Relaxed structures: KMnP

Films of KMnP with (100) faces were cut to different thicknesses. Each has the bulk's composition, and bare surfaces. The in-plane lattice was held at the bulk's, and all atoms relaxed.

The (100) surface of KMnP (P4/nmm), 7.6 Å film, spin-polarized, not the ground state, relaxed in PBE (VASP):
12
Lattice="3.7973 0 0 0 10.6685 0 0 0 18.6912" pbc="T T F"
P 0 9.83 6.374
K 0 3.138 6.516
Mn 1.899 0.224 6.739
K 1.899 7.627 7.855
Mn 0 0.161 8.483
P 1.899 1.479 8.633
P 0 9.189 10.059
Mn 1.899 10.508 10.208
K 0 3.041 10.836
Mn 0 10.444 11.952
K 1.899 7.531 12.176
P 1.899 0.839 12.317

The (100) surface of KMnP (P4/nmm), 9.5 Å film, spin-polarized, not the ground state, relaxed in PBE (VASP):
15
Lattice="3.7973 0 0 0 10.6685 0 0 0 20.5882" pbc="T T F"
K 0 2.814 6.181
P 0 9.519 6.484
Mn 1.899 10.609 6.731
K 1.899 7.535 8.212
Mn 0 0.087 8.472
P 1.899 1.38 8.464
Mn 1.899 0.006 10.294
K 0 3.292 10.294
P 0 9.372 10.294
Mn 0 0.087 12.116
P 1.899 1.38 12.124
K 1.899 7.535 12.376
Mn 1.899 10.609 13.857
P 0 9.519 14.104
K 0 2.814 14.407
